Crystal record: In5GaN6 (Pm)

This crystal was derived from In5GaAs6 (Pm; itself made from InAs by substitution) by replacing As by N.

How was it computed?
Structure relaxed by PBE in the program Quantum ESPRESSO. Also run on that structure: mBJ (VASP). Relaxed separately: the machine-learned potential PET-OMat-S.

Computing times, on virtual CPUs of a shared server
Method | k-points | One run
PBE (Quantum ESPRESSO) | 4×7×3 | 2.7 min on 8 CPUs
mBJ (VASP) | 4×7×3 | not given
PET-OMat-S | n/a | under 1 s on 1 CPU
One run is the wall time to compute the 12-atom cell from scratch, at fixed geometry with those k-points, plus any analysis of its bands, orbitals and charges, which differs between methods.

Where are the atoms?
The crystal is monoclinic, Pm (No. 6), with a = 6.080 Å, b = 3.502 Å, c = 8.596 Å, β = 90.1°. Its sites are Ga 1a (0.335, 0, 0.582); N 1a (0.001, 0, 0.995), 1b (0.497, 1/2, 0.007), 1a (0.646, 0, 0.662), 1b (0.835, 1/2, 0.332), 1b (0.186, 1/2, 0.653), 1a (0.332, 0, 0.352); In 1b (0.171, 1/2, 0.908), 1a (0.662, 0, 0.917), 1b (0.834, 1/2, 0.583), 1a (0.004, 0, 0.249), 1b (0.497, 1/2, 0.259). In has 4 N at 2.15 to 2.23 Å; Ga has 4 N at 1.98 to 2.06 Å.

What does the calculation predict?
Property | PBE | mBJ | PET-OMat-S
Band gap (eV) | 0.00 | 0.71 | n/a
Formation energy (eV/atom) | 0.029 | n/a | −0.027
Volume per atom (Å³) | 15.25 | n/a | 15.33
Bulk modulus (GPa) | n/a | n/a | 124

It has no band gap in PBE.

What is known of its stability?
At 0 K, PET-OMat-S finds no imaginary vibration in a supercell of 48 atoms. In PBE it is unstable against its elements.